Relaxed structures: VNbC2

The V and Nb atoms of VNbC2 were arranged in different patterns on the sites that they share. All patterns used one cell of 16 atoms with 8 of these sites, and the atoms and the lattice relaxed.

VNbC2 (P4/mmm), relaxed in r2SCAN (VASP):
{"group": "P4/mmm", "cell": {"a": 3.074, "c": 4.33}, "sites": [["C", "1b", 0, 0, 0.5], ["C", "1c", 0.5, 0.5, 0], ["Nb", "1d", 0.5, 0.5, 0.5], ["V", "1a", 0, 0, 0]]}

VNbC2 (P4/mmm), relaxed in PBEsol (VASP):
{"group": "P4/mmm", "cell": {"a": 3.052, "c": 4.297}, "sites": [["C", "1b", 0, 0, 0.5], ["C", "1c", 0.5, 0.5, 0], ["Nb", "1d", 0.5, 0.5, 0.5], ["V", "1a", 0, 0, 0]]}

VNbC2 (Imma), relaxed in r2SCAN (VASP):
{"group": "Imma", "cell": {"a": 6.136, "b": 8.674, "c": 6.117}, "sites": [["C", "4e", 0, 0.25, 0.0099], ["C", "4e", 0, 0.25, 0.4899], ["C", "8g", 0.25, 0.005, 0.25], ["Nb", "4a", 0, 0, 0], ["Nb", "4d", 0.25, 0.25, 0.75], ["V", "4b", 0, 0, 0.5], ["V", "4c", 0.25, 0.25, 0.25]]}

VNbC2 (Imma), relaxed in PBEsol (VASP):
{"group": "Imma", "cell": {"a": 6.092, "b": 8.612, "c": 6.072}, "sites": [["C", "4e", 0, 0.25, 0.5105], ["C", "4e", 0, 0.25, 0.9894], ["C", "8g", 0.25, 0.0053, 0.75], ["Nb", "4b", 0, 0, 0.5], ["Nb", "4c", 0.25, 0.25, 0.25], ["V", "4a", 0, 0, 0], ["V", "4d", 0.25, 0.25, 0.75]]}

VNbC2 (Fd-3m), relaxed in r2SCAN (VASP):
{"group": "Fd-3m", "origin": 2, "cell": {"a": 8.652}, "sites": [["C", "32e", 0.0051, 0.0051, 0.7449], ["Nb", "16c", 0, 0, 0], ["V", "16d", 0, 0, 0.5]]}

VNbC2 (Fd-3m), relaxed in PBEsol (VASP):
{"group": "Fd-3m", "origin": 2, "cell": {"a": 8.589}, "sites": [["C", "32e", 0.0054, 0.0054, 0.2446], ["Nb", "16d", 0, 0, 0.5], ["V", "16c", 0, 0, 0]]}
